Computed properties of Sc3PtCu2 (P4/mmm)

This crystal was built from Sc3PtNi2 (P4/mmm) by replacing Ni by Cu.

Our DFT code relaxed the cell in r2SCAN, with our DFT code's soft PAW datasets, plane waves to 500 eV, Gaussian smearing of 0.1 eV. That geometry also served for optB88-vdW+SOC (VASP). A copy was also relaxed with the hybrid HSE06 (our DFT code) and PBEsol (our DFT code).

Computing times, on virtual CPUs of a shared AMD EPYC server
Method | k-points | One run
r2SCAN (our DFT code) | 12×12×4 | 44 s on 1 CPU
PBEsol (our DFT code) | 12×12×4 | 27 s on 1 CPU
optB88-vdW+SOC (VASP) | 12×12×4 | not given
r2SCAN (our DFT code, second run) | 12×12×4 | 32 s on 1 CPU
HSE06 (our DFT code) | 10×10×3 | 36 s on 4 CPUs
One run is the wall time to compute the 6-atom cell from scratch, at fixed geometry with those k-points, plus any analysis of its bands, orbitals and charges, which differs between methods.

HSE06 tends to make a metal's bands too wide and its moments too large, so a GGA is often nearer to measurement. The density of states is a broadened average over interpolated bands, and can be 20% or more from the value at the Fermi level itself.

The crystal is tetragonal (P4/mmm). Its primitive cell in POSCAR format:
Sc3PtCu2
1.0
3.2765 0 0
0 3.2765 0
0 0 9.6262
Sc Cu Pt
3 2 1
Direct
0 0 0
0 0 0.3319
0 0 0.6681
0.5 0.5 0.1682
0.5 0.5 0.8318
0.5 0.5 0.5

At 0 K, PBEsol finds no imaginary vibration at the zone centre.

Property | r2SCAN | HSE06 | PBEsol | optB88-vdW+SOC
Formation energy (eV/atom) | −0.642 | −0.660 | −0.590 | n/a
Volume per atom (Å³) | 17.22 | 17.51 | 16.82 | n/a
Bulk modulus (GPa) | 110 | 103 | 113 | n/a
Density of states at E_F (states/eV per atom) | 0.66 | 0.50 | 0.75 | 0.76
Shear modulus (GPa) | 48 | n/a | 49 | n/a
Debye temperature from elasticity (K) | 330 | n/a | 330 | n/a
Highest phonon at Γ (cm⁻¹) | n/a | n/a | 267 | n/a

It has no band gap in r2SCAN. It has none in HSE06 either.